Relaxed structures: TaNb6Mo2

Films of TaNb6Mo2 were cut with (001) or (100) faces. Each has the bulk's composition, and bare surfaces. Indices refer to the conventional cell of the ordered crystal (C2/m). The in-plane lattice was held at the bulk's, and all atoms relaxed.

TaNb6Mo2 (C2/m), relaxed in PBEsol:
{"group": "C2/m", "cell": {"a": 10.305, "b": 3.223, "c": 9.743, "beta": 109.3}, "sites": [["Mo", "4i", 0.1646, 0.5, 0.2218], ["Nb", "4i", 0.0034, 0, 0.3297], ["Nb", "4i", 0.1692, 0.5, 0.5605], ["Nb", "4i", 0.1728, 0.5, 0.8867], ["Ta", "2a", 0, 0, 0]]}

The (001) surface of TaNb6Mo2 (C2/m), 9.2 Å film, relaxed in r2SCAN:
9
Lattice="5.4518 0.0021 0 -0.9707 3.103 0 0 0 21.0837" pbc="T T F"
Nb -0.38 1.584 6.664
Nb 2.478 2.478 7.457
Mo 0.938 0.293 8.487
Nb 3.922 1.227 9.478
Ta 1.378 2.134 10.542
Nb 4.286 3.044 11.606
Mo 2.789 0.872 12.597
Nb 0.279 1.791 13.627
Nb 3.136 2.684 14.419

The (001) surface of TaNb6Mo2 (C2/m), 9.2 Å film, relaxed in PBEsol:
9
Lattice="5.3985 0 0 -0.9623 3.0764 0 0 0 21.0837" pbc="T T F"
Nb -0.397 1.565 6.684
Nb 2.439 2.452 7.473
Mo 0.917 0.287 8.502
Nb 3.876 1.213 9.486
Ta 1.364 2.115 10.542
Nb 4.25 3.018 11.598
Mo 2.773 0.868 12.582
Nb 0.289 1.779 13.61
Nb 3.125 2.666 14.399

The (100) surface of TaNb6Mo2 (C2/m), 9.7 Å film, relaxed in r2SCAN:
18
Lattice="9.8455 0 0 0 3.2513 0 0 0 21.224" pbc="T T F"
Nb 0.29 0 6.522
Mo 2.901 0 6.679
Nb 6.812 0 6.673
Nb 4.944 1.626 7.942
Nb 8.384 1.626 8.181
Ta 1.682 1.626 8.325
Nb 6.625 0 9.733
Nb 3.47 0 9.77
Mo 0.054 0 9.88
Mo 5.106 1.626 11.344
Nb 1.69 1.626 11.454
Nb 8.381 1.626 11.491
Ta 3.478 0 12.898
Nb 6.621 0 13.043
Nb 0.216 0 13.282
Mo 2.259 1.626 14.545
Nb 8.193 1.626 14.551
Nb 4.87 1.626 14.702

The (100) surface of TaNb6Mo2 (C2/m), 9.7 Å film, relaxed in PBEsol:
18
Lattice="9.7435 0 0 0 3.2234 0 0 0 21.224" pbc="T T F"
Nb 0.288 0 6.549
Mo 2.927 0 6.713
Nb 6.758 0 6.686
Nb 4.916 1.612 7.969
Nb 8.3 1.612 8.199
Ta 1.678 1.612 8.332
Nb 6.57 0 9.735
Nb 3.433 0 9.777
Mo 0.063 0 9.876
Mo 5.044 1.612 11.348
Nb 1.674 1.612 11.447
Nb 8.28 1.612 11.489
Ta 3.428 0 12.891
Nb 6.55 0 13.025
Nb 0.191 0 13.255
Mo 2.18 1.612 14.511
Nb 8.092 1.612 14.538
Nb 4.819 1.612 14.675
